Relaxed structures: Ag4Au4Al

Biaxial strain was applied to Ag4Au4Al in the (001) plane. Positive strain is tensile. Indices refer to the conventional cell of the ordered crystal (Cm). On the tetragonal axes of the simpler crystal in which Au and Ag aren't told apart, (001) is of the type {110}. The atoms and the rest of the lattice relaxed, so that the only stress is the imposed one.

Ag4Au4Al (Cm), relaxed in r2SCAN+D3(BJ)-ATM:
{"group": "Cm", "cell": {"a": 12.102, "b": 4.13, "c": 8.585, "beta": 134.8}, "sites": [["Ag", "2a", 0.0014, 0, 0.3344], ["Ag", "2a", 0.1622, 0.5, 0.6629], ["Ag", "2a", 0.1678, 0.5, 0.3347], ["Ag", "2a", 0.169, 0.5, 0.002], ["Al", "2a", 0.4937, 0.5, 0.9885], ["Au", "2a", 0.0026, 0, 0.6758], ["Au", "2a", 0.3192, 0, 0.3184], ["Au", "2a", 0.3392, 0, 0.6779], ["Au", "2a", 0.3449, 0, 0.0055]]}

Ag4Au4Al (Cm), -2% biaxial strain in the (001) plane, relaxed in r2SCAN:
{"group": "Cm", "cell": {"a": 11.902, "b": 4.063, "c": 8.676, "beta": 133.27}, "sites": [["Ag", "2a", 0.1649, 0.5, 0.6649], ["Ag", "2a", 0.1666, 0.5, 0.9986], ["Ag", "2a", 0.3312, 0, 0.662], ["Ag", "2a", 0.4986, 0.5, 0.3373], ["Al", "2a", 0.0049, 0, 0.0113], ["Au", "2a", 0.003, 0, 0.6845], ["Au", "2a", 0.1626, 0.5, 0.3257], ["Au", "2a", 0.3254, 0, 0.3218], ["Au", "2a", 0.3427, 0, 0.9939]]}

Ag4Au4Al (Cm), -2% biaxial strain in the (001) plane, relaxed in PBEsol:
{"group": "Cm", "cell": {"a": 11.8, "b": 4.015, "c": 8.592, "beta": 133.37}, "sites": [["Ag", "2a", 0.0001, 0, 0.334], ["Ag", "2a", 0.1632, 0.5, 0.6641], ["Ag", "2a", 0.1669, 0.5, 0.0015], ["Ag", "2a", 0.1675, 0.5, 0.3351], ["Al", "2a", 0.4953, 0.5, 0.9919], ["Au", "2a", 0.003, 0, 0.6756], ["Au", "2a", 0.3224, 0, 0.3204], ["Au", "2a", 0.3364, 0, 0.6732], ["Au", "2a", 0.3451, 0, 0.0042]]}

Ag4Au4Al (Cm), -2% biaxial strain in the (001) plane, relaxed in HSE06:
{"group": "Cm", "cell": {"a": 11.963, "b": 4.078, "c": 8.695, "beta": 133.42}, "sites": [["Ag", "2a", 0.1624, 0.5, 0.6638], ["Ag", "2a", 0.1679, 0.5, 0.0018], ["Ag", "2a", 0.1686, 0.5, 0.3366], ["Ag", "2a", 0.4999, 0.5, 0.3341], ["Al", "2a", 0.4933, 0.5, 0.9884], ["Au", "2a", 0.0026, 0, 0.6767], ["Au", "2a", 0.3208, 0, 0.3188], ["Au", "2a", 0.3378, 0, 0.6751], ["Au", "2a", 0.3467, 0, 0.0046]]}

Ag4Au4Al (Cm), -1% biaxial strain in the (001) plane, relaxed in r2SCAN:
{"group": "Cm", "cell": {"a": 12.024, "b": 4.104, "c": 8.645, "beta": 134.05}, "sites": [["Ag", "2a", 0.0006, 0, 0.3348], ["Ag", "2a", 0.1617, 0.5, 0.6628], ["Ag", "2a", 0.1685, 0.5, 0.0017], ["Ag", "2a", 0.1687, 0.5, 0.3365], ["Al", "2a", 0.4935, 0.5, 0.9883], ["Au", "2a", 0.0032, 0, 0.6772], ["Au", "2a", 0.3187, 0, 0.3168], ["Au", "2a", 0.3381, 0, 0.676], ["Au", "2a", 0.347, 0, 0.0059]]}

Ag4Au4Al (Cm), -1% biaxial strain in the (001) plane, relaxed in PBEsol:
{"group": "Cm", "cell": {"a": 11.921, "b": 4.056, "c": 8.56, "beta": 134.08}, "sites": [["Ag", "2a", 0.0005, 0, 0.3339], ["Ag", "2a", 0.1634, 0.5, 0.6641], ["Ag", "2a", 0.1673, 0.5, 0.3342], ["Ag", "2a", 0.1675, 0.5, 0.0016], ["Al", "2a", 0.4953, 0.5, 0.9917], ["Au", "2a", 0.0026, 0, 0.675], ["Au", "2a", 0.3223, 0, 0.321], ["Au", "2a", 0.3372, 0, 0.6745], ["Au", "2a", 0.3439, 0, 0.0041]]}

Ag4Au4Al (Cm), -1% biaxial strain in the (001) plane, relaxed in HSE06:
{"group": "Cm", "cell": {"a": 12.085, "b": 4.12, "c": 8.661, "beta": 134.16}, "sites": [["Ag", "2a", 0.0005, 0, 0.3341], ["Ag", "2a", 0.1626, 0.5, 0.6637], ["Ag", "2a", 0.1681, 0.5, 0.3354], ["Ag", "2a", 0.1685, 0.5, 0.002], ["Al", "2a", 0.4933, 0.5, 0.988], ["Au", "2a", 0.0022, 0, 0.676], ["Au", "2a", 0.3207, 0, 0.3196], ["Au", "2a", 0.3389, 0, 0.6768], ["Au", "2a", 0.3452, 0, 0.0044]]}

Ag4Au4Al (Cm), +1% biaxial strain in the (001) plane, relaxed in r2SCAN:
{"group": "Cm", "cell": {"a": 12.042, "b": 4.187, "c": 8.595, "beta": 134.47}, "sites": [["Ag", "2a", 0.0023, 0, 0.6702], ["Ag", "2a", 0.162, 0.5, 0.6616], ["Ag", "2a", 0.1676, 0.5, 0.001], ["Ag", "2a", 0.1701, 0.5, 0.338], ["Al", "2a", 0.4934, 0.5, 0.9997], ["Au", "2a", 0.0022, 0, 0.3294], ["Au", "2a", 0.318, 0, 0.3176], ["Au", "2a", 0.3407, 0, 0.0008], ["Au", "2a", 0.3438, 0, 0.6817]]}

Ag4Au4Al (Cm), +1% biaxial strain in the (001) plane, relaxed in PBEsol:
{"group": "Cm", "cell": {"a": 11.915, "b": 4.138, "c": 8.508, "beta": 134.38}, "sites": [["Ag", "2a", 0.002, 0, 0.6702], ["Ag", "2a", 0.1636, 0.5, 0.6636], ["Ag", "2a", 0.1664, 0.5, 0.0006], ["Ag", "2a", 0.1691, 0.5, 0.3364], ["Al", "2a", 0.4952, 0.5, 0.9997], ["Au", "2a", 0.0015, 0, 0.3298], ["Au", "2a", 0.3215, 0, 0.321], ["Au", "2a", 0.3394, 0, 0.0005], ["Au", "2a", 0.3413, 0, 0.6783]]}

Ag4Au4Al (Cm), +1% biaxial strain in the (001) plane, relaxed in HSE06:
{"group": "Cm", "cell": {"a": 12.06, "b": 4.203, "c": 8.618, "beta": 134.33}, "sites": [["Ag", "2a", 0.0021, 0, 0.6701], ["Ag", "2a", 0.1627, 0.5, 0.6623], ["Ag", "2a", 0.1671, 0.5, 0.0012], ["Ag", "2a", 0.1702, 0.5, 0.338], ["Al", "2a", 0.4934, 0.5, 0.9998], ["Au", "2a", 0.0013, 0, 0.328], ["Au", "2a", 0.3198, 0, 0.3189], ["Au", "2a", 0.3412, 0, 0.0016], ["Au", "2a", 0.3422, 0, 0.6801]]}

Ag4Au4Al (Cm), +2% biaxial strain in the (001) plane, relaxed in r2SCAN:
{"group": "Cm", "cell": {"a": 11.852, "b": 4.229, "c": 8.57, "beta": 133.71}, "sites": [["Ag", "2a", 0.0035, 0, 0.6729], ["Ag", "2a", 0.1621, 0.5, 0.6622], ["Ag", "2a", 0.1668, 0.5, 0.0008], ["Ag", "2a", 0.1711, 0.5, 0.3397], ["Al", "2a", 0.4937, 0.5, 0.0011], ["Au", "2a", 0.0016, 0, 0.3296], ["Au", "2a", 0.3173, 0, 0.3155], ["Au", "2a", 0.3418, 0, 0.6777], ["Au", "2a", 0.3421, 0, 0.0007]]}

Ag4Au4Al (Cm), +2% biaxial strain in the (001) plane, relaxed in PBEsol:
{"group": "Cm", "cell": {"a": 11.721, "b": 4.179, "c": 8.476, "beta": 133.57}, "sites": [["Ag", "2a", 0.003, 0, 0.6724], ["Ag", "2a", 0.1637, 0.5, 0.6642], ["Ag", "2a", 0.1657, 0.5, 0.0006], ["Ag", "2a", 0.17, 0.5, 0.338], ["Al", "2a", 0.4953, 0.5, 0.0004], ["Au", "2a", 0.001, 0, 0.3296], ["Au", "2a", 0.3212, 0, 0.3195], ["Au", "2a", 0.3397, 0, 0.6749], ["Au", "2a", 0.3405, 0, 0.0004]]}

Ag4Au4Al (Cm), +2% biaxial strain in the (001) plane, relaxed in r2SCAN+D3(BJ)-ATM:
{"group": "Cm", "cell": {"a": 11.804, "b": 4.213, "c": 8.533, "beta": 133.67}, "sites": [["Ag", "2a", 0.0035, 0, 0.673], ["Ag", "2a", 0.1624, 0.5, 0.6627], ["Ag", "2a", 0.1664, 0.5, 0.0007], ["Ag", "2a", 0.1709, 0.5, 0.3392], ["Al", "2a", 0.4939, 0.5, 0.0007], ["Au", "2a", 0.0015, 0, 0.3295], ["Au", "2a", 0.3181, 0, 0.3164], ["Au", "2a", 0.3415, 0, 0.6771], ["Au", "2a", 0.3418, 0, 0.0006]]}

Ag4Au4Al (Cm), +2% biaxial strain in the (001) plane, relaxed in HSE06:
{"group": "Cm", "cell": {"a": 11.87, "b": 4.245, "c": 8.592, "beta": 133.56}, "sites": [["Ag", "2a", 0.0032, 0, 0.6724], ["Ag", "2a", 0.1627, 0.5, 0.6628], ["Ag", "2a", 0.1663, 0.5, 0.0011], ["Ag", "2a", 0.1713, 0.5, 0.3398], ["Al", "2a", 0.4936, 0.5, 0.0009], ["Au", "2a", 0.0007, 0, 0.3279], ["Au", "2a", 0.3192, 0, 0.3171], ["Au", "2a", 0.3405, 0, 0.6765], ["Au", "2a", 0.3426, 0, 0.0015]]}

Ag4Au4Al (Cm), +2% biaxial strain in the (001) plane, other dimensions held, relaxed in r2SCAN:
{"group": "Cm", "cell": {"a": 12.227, "b": 4.229, "c": 8.702, "beta": 134.62}, "sites": [["Ag", "2a", 0.002, 0, 0.669], ["Ag", "2a", 0.1606, 0.5, 0.6597], ["Ag", "2a", 0.169, 0.5, 0.0014], ["Ag", "2a", 0.1708, 0.5, 0.3395], ["Al", "2a", 0.4923, 0.5, 0], ["Au", "2a", 0.0025, 0, 0.3287], ["Au", "2a", 0.3153, 0, 0.3153], ["Au", "2a", 0.3414, 0, 0.0012], ["Au", "2a", 0.346, 0, 0.6851]]}

Ag4Au4Al (Cm), +2% biaxial strain in the (001) plane, other dimensions held, relaxed in PBEsol:
{"group": "Cm", "cell": {"a": 12.106, "b": 4.179, "c": 8.619, "beta": 134.56}, "sites": [["Ag", "2a", 0.0017, 0, 0.6692], ["Ag", "2a", 0.1627, 0.5, 0.6622], ["Ag", "2a", 0.1674, 0.5, 0.001], ["Ag", "2a", 0.1695, 0.5, 0.3372], ["Al", "2a", 0.4943, 0.5, 0.9999], ["Au", "2a", 0.0017, 0, 0.3293], ["Au", "2a", 0.3202, 0, 0.3199], ["Au", "2a", 0.3398, 0, 0.0008], ["Au", "2a", 0.3427, 0, 0.6806]]}

Ag4Au4Al (Cm), +2% biaxial strain in the (001) plane, other dimensions held, relaxed in HSE06:
{"group": "Cm", "cell": {"a": 12.235, "b": 4.245, "c": 8.722, "beta": 134.46}, "sites": [["Ag", "2a", 0.0018, 0, 0.6693], ["Ag", "2a", 0.1619, 0.5, 0.661], ["Ag", "2a", 0.168, 0.5, 0.0015], ["Ag", "2a", 0.1707, 0.5, 0.339], ["Al", "2a", 0.4926, 0.5, 0.0003], ["Au", "2a", 0.0013, 0, 0.3271], ["Au", "2a", 0.3182, 0, 0.3176], ["Au", "2a", 0.3419, 0, 0.002], ["Au", "2a", 0.3436, 0, 0.6823]]}
